Relaxed structures: AlB3N3As

In AlB3N3As, every Al atom was replaced by Ga or In. Each began in the structure of AlB3N3As, and the atoms and the lattice relaxed within its symmetry.

GaB3N3As (Pmm2), unstable to distortion according to a learned potential, relaxed in PBE+D3(BJ) (VASP):
{"group": "Pmm2", "cell": {"a": 2.732, "b": 6.278, "c": 6.424}, "sites": [["As", "1d", 0.5, 0.5, 0.471], ["B", "1a", 0, 0, 0.8021], ["B", "1b", 0, 0.5, 0.6864], ["B", "1c", 0.5, 0, 0.2947], ["Ga", "1d", 0.5, 0.5, 0.0894], ["N", "1a", 0, 0, 0.2864], ["N", "1b", 0, 0.5, 0.8999], ["N", "1c", 0.5, 0, 0.8033]]}
